Relaxed structures: HfNbC2

Films of HfNbC2 with (11-20) faces were cut to different thicknesses. Each has the bulk's composition, and bare surfaces. The in-plane lattice was held at the bulk's, and all atoms relaxed.

HfNbC2 (P-6m2), relaxed in r2SCAN (VASP):
{"group": "P-6m2", "cell": {"a": 3.196, "c": 5.32}, "sites": [["C", "2g", 0, 0, 0.2586], ["Hf", "1c", "1/3", "2/3", 0], ["Nb", "1f", "2/3", "1/3", 0.5]]}

HfNbC2 (P-6m2), relaxed in PBEsol (Quantum ESPRESSO):
{"group": "P-6m2", "cell": {"a": 3.188, "c": 5.256}, "sites": [["C", "2g", 0, 0, 0.2599], ["Hf", "1c", "1/3", "2/3", 0], ["Nb", "1f", "2/3", "1/3", 0.5]]}

The (11-20) surface of HfNbC2 (P-6m2), 4.8 Å film, relaxed in r2SCAN (VASP):
12
Lattice="5.3199 0 0 0 5.5359 0 0 0 16.1874" pbc="T T F"
Hf 0 1.146 6.523
C 1.366 2.768 6.534
C 3.954 2.768 6.534
Nb 2.66 4.346 6.673
C 1.339 0.037 8.094
C 3.981 0.037 8.094
Nb 2.66 1.792 8.094
Hf 0 3.758 8.094
Nb 2.66 4.346 9.515
Hf 0 1.146 9.664
C 1.366 2.768 9.653
C 3.954 2.768 9.653

The (11-20) surface of HfNbC2 (P-6m2), 4.8 Å film, relaxed in PBEsol (Quantum ESPRESSO):
12
Lattice="5.2561 0 0 0 5.5214 0 0 0 16.1874" pbc="T T F"
Hf 0 1.119 6.516
C 1.361 2.756 6.53
C 3.895 2.756 6.53
Nb 2.628 4.371 6.673
C 1.322 0.038 8.094
C 3.934 0.038 8.094
Nb 2.628 1.788 8.094
Hf 0 3.742 8.094
Nb 2.628 4.371 9.515
Hf 0 1.119 9.671
C 1.361 2.756 9.657
C 3.895 2.756 9.657

The (11-20) surface of HfNbC2 (P-6m2), 6.4 Å film, relaxed in r2SCAN (VASP):
16
Lattice="5.3199 0 0 0 5.5359 0 0 0 17.7811" pbc="T T F"
Hf 0 1.166 6.468
C 1.367 2.752 6.632
C 3.953 2.752 6.632
Nb 2.66 4.345 6.654
C 1.351 0.024 7.982
C 3.969 0.024 7.982
Nb 2.66 1.769 8.111
Hf 0 3.774 8.093
Hf 0 1.006 9.688
Nb 2.66 4.537 9.67
C 1.351 2.792 9.799
C 3.969 2.792 9.799
Nb 2.66 1.577 11.128
C 1.367 5.52 11.149
C 3.953 5.52 11.149
Hf 0 3.934 11.313

The (11-20) surface of HfNbC2 (P-6m2), 6.4 Å film, relaxed in PBEsol (Quantum ESPRESSO):
16
Lattice="5.2561 0 0 0 5.5214 0 0 0 17.7811" pbc="T T F"
Hf 0 1.143 6.483
C 1.369 2.742 6.619
C 3.887 2.742 6.619
Nb 2.628 4.368 6.642
C 1.34 0.022 8.001
C 3.916 0.022 8.001
Nb 2.628 1.772 8.124
Hf 0 3.753 8.095
Hf 0 0.992 9.686
Nb 2.628 4.533 9.657
C 1.34 2.783 9.78
C 3.916 2.783 9.78
Nb 2.628 1.608 11.139
C 1.369 5.503 11.162
C 3.887 5.503 11.162
Hf 0 3.903 11.299

The (11-20) surface of HfNbC2 (P-6m2), 8.0 Å film, relaxed in r2SCAN (VASP):
20
Lattice="5.3199 0 0 0 5.5359 0 0 0 19.3748" pbc="T T F"
Hf 0 1.143 6.486
C 1.364 2.754 6.573
C 3.956 2.754 6.573
Nb 2.66 4.368 6.657
C 1.362 0.02 8.025
C 3.958 0.02 8.025
Nb 2.66 1.826 8.113
Hf 0 3.743 8.083
Hf 0 0.965 9.687
C 1.36 2.764 9.687
C 3.96 2.764 9.687
Nb 2.66 4.538 9.687
C 1.362 0.02 11.349
C 3.958 0.02 11.349
Nb 2.66 1.826 11.262
Hf 0 3.743 11.292
Nb 2.66 4.368 12.718
C 1.364 2.754 12.802
C 3.956 2.754 12.802
Hf 0 1.143 12.889

The (11-20) surface of HfNbC2 (P-6m2), 8.0 Å film, relaxed in PBEsol (Quantum ESPRESSO):
20
Lattice="5.2561 0 0 0 5.5214 0 0 0 19.3748" pbc="T T F"
Hf 0 1.122 6.502
C 1.372 2.741 6.567
C 3.884 2.741 6.567
Nb 2.628 4.393 6.653
C 1.353 0.017 8.041
C 3.903 0.017 8.041
Nb 2.628 1.821 8.128
Hf 0 3.725 8.081
Hf 0 0.954 9.687
C 1.343 2.76 9.687
C 3.913 2.76 9.687
Nb 2.628 4.544 9.687
Nb 2.628 1.821 11.247
C 1.353 0.017 11.333
C 3.903 0.017 11.333
Hf 0 3.725 11.294
Nb 2.628 4.393 12.722
C 1.372 2.741 12.808
C 3.884 2.741 12.808
Hf 0 1.122 12.873

The (11-20) surface of HfNbC2 (P-6m2), 9.6 Å film, relaxed in r2SCAN (VASP):
24
Lattice="5.3199 0 0 0 5.5359 0 0 0 20.9685" pbc="T T F"
Hf 0 1.153 6.473
C 1.362 2.754 6.595
C 3.958 2.754 6.595
Nb 2.66 4.36 6.644
C 1.361 0.022 8.011
C 3.959 0.022 8.011
Nb 2.66 1.824 8.104
Hf 0 3.742 8.099
Hf 0 0.956 9.668
C 1.373 2.764 9.725
C 3.947 2.764 9.725
Nb 2.66 4.566 9.66
C 1.373 5.532 11.243
C 3.947 5.532 11.243
Nb 2.66 1.798 11.308
Hf 0 3.724 11.301
Hf 0 0.974 12.87
Nb 2.66 4.592 12.865
C 1.361 2.79 12.958
C 3.959 2.79 12.958
Nb 2.66 1.592 14.325
C 1.362 5.522 14.374
C 3.958 5.522 14.374
Hf 0 3.921 14.496

The (11-20) surface of HfNbC2 (P-6m2), 9.6 Å film, relaxed in PBEsol (Quantum ESPRESSO):
24
Lattice="5.2561 0 0 0 5.5214 0 0 0 20.9685" pbc="T T F"
Hf 0 1.121 6.481
C 1.357 2.743 6.575
C 3.899 2.743 6.575
Nb 2.628 4.381 6.642
C 1.351 0.02 8.031
C 3.905 0.02 8.031
Nb 2.628 1.819 8.111
Hf 0 3.725 8.099
Hf 0 0.947 9.667
C 1.363 2.758 9.719
C 3.893 2.758 9.719
Nb 2.628 4.572 9.662
C 1.363 5.519 11.249
C 3.893 5.519 11.249
Nb 2.628 1.811 11.306
Hf 0 3.707 11.302
Hf 0 0.964 12.87
C 1.351 2.781 12.938
C 3.905 2.781 12.938
Nb 2.628 4.58 12.857
Nb 2.628 1.62 14.327
C 1.357 5.503 14.393
C 3.899 5.503 14.393
Hf 0 3.882 14.487
